Relaxed structures: Nb2WCN2

One point defect at a time was put into Nb2WCN2: N vacancy (next to 2 Nb and 4 W); Nb vacancy (next to 2 C and 4 N); W vacancy. The perfect cell has 30 atoms. Its lattice was held, and the atoms relaxed.

A neutral N vacancy (next to 2 Nb and 4 W) in Nb2WCN2 (Amm2), 30-atom cell, relaxed in PBEsol:
29
Lattice="5.6963 2.9348 0 2.8482 -5.8696 0 -2.8482 -1.4674 -7.6074" pbc="T T T"
C 0 -5.87 -6.792
C 2.845 -5.867 -6.769
C 0 -2.939 -6.782
C 2.852 -2.938 -6.769
C 2.848 0.004 -6.782
Nb 1.421 -4.402 -5.887
Nb 4.275 -4.402 -5.887
Nb -1.431 -1.467 -5.899
Nb 1.424 -1.467 -5.894
Nb 4.279 -1.468 -5.899
N -0.007 -1.464 -4.161
N 2.855 -1.471 -4.161
N 5.708 -1.455 -4.151
N 2.837 1.455 -4.151
W 1.421 -5.908 -3.369
W 1.424 -2.914 -3.372
W 4.275 -2.897 -3.369
W 1.425 -0.02 -3.372
W 4.272 0 -3.352
N 2.849 -5.865 -1.779
N 2.847 -2.94 -1.779
N 5.696 -2.935 -1.745
N 2.858 0.007 -1.743
N 5.686 -0.007 -1.743
Nb 4.272 -4.398 -0.882
Nb 1.424 -1.467 -0.871
Nb 4.272 -1.468 -0.853
Nb 7.121 -1.471 -0.882
Nb 4.272 1.468 -0.853

A neutral Nb vacancy (next to 2 C and 4 N) in Nb2WCN2 (Amm2), 30-atom cell, relaxed in PBEsol:
29
Lattice="5.6963 2.9348 0 2.8482 -5.8696 0 -2.8482 -1.4674 -7.6074" pbc="T T T"
C 2.821 -5.865 -6.819
C 0.027 -2.939 -6.819
C 2.848 0 -6.814
C 0.023 -5.879 -6.625
C 2.826 -2.925 -6.625
Nb 1.424 -4.402 -5.871
Nb 4.271 -4.372 -5.919
Nb -1.425 -1.471 -5.9
Nb 1.425 -1.464 -5.9
Nb 4.274 -1.498 -5.919
N 2.843 -4.411 -4.15
N 0 -1.467 -4.178
N 2.848 -1.452 -4.169
N 5.702 -1.458 -4.15
N 2.848 1.452 -4.169
W 4.272 -2.935 -3.367
W 1.43 -0.021 -3.361
W 4.266 0.021 -3.361
W 1.423 -5.852 -3.328
W 1.425 -2.952 -3.328
N 5.616 -3 -1.804
N 2.928 -2.869 -1.804
N 0.067 -0.066 -1.797
N 5.629 0.066 -1.797
N 2.848 0 -1.731
Nb 4.155 -4.415 -0.874
Nb 1.446 -1.511 -0.898
Nb 4.389 -1.455 -0.874
Nb 4.25 1.511 -0.898

A neutral W vacancy in Nb2WCN2 (Amm2), 30-atom cell, relaxed in PBEsol:
29
Lattice="5.6963 2.9348 0 2.8482 -5.8696 0 -2.8482 -1.4674 -7.6074" pbc="T T T"
C 0.003 -5.863 -6.77
C 0 -2.935 -6.777
C 2.844 -2.942 -6.786
C -0.003 -0.007 -6.77
C 2.852 0.008 -6.786
Nb 1.43 -4.383 -5.856
Nb 4.272 -4.402 -5.903
Nb -1.43 -1.487 -5.856
Nb 1.424 -1.48 -5.91
Nb 4.273 -1.455 -5.91
N 2.947 -4.297 -4.167
N 0.075 -1.549 -4.175
N 2.848 -1.467 -4.17
N 5.622 -1.386 -4.175
N 2.749 1.363 -4.167
W 1.445 -2.941 -3.399
W 4.365 -2.926 -3.366
W 1.331 -0.008 -3.366
W 4.252 0.006 -3.399
N 2.859 -2.943 -1.769
N 2.838 0.008 -1.769
N 5.696 0 -1.786
N 5.615 -2.935 -1.659
N 0.081 0 -1.659
Nb 1.425 -1.469 -0.868
Nb 4.271 -1.466 -0.868
Nb 7.123 -1.517 -0.916
Nb 4.27 1.517 -0.916
Nb 4.272 -4.402 -0.833
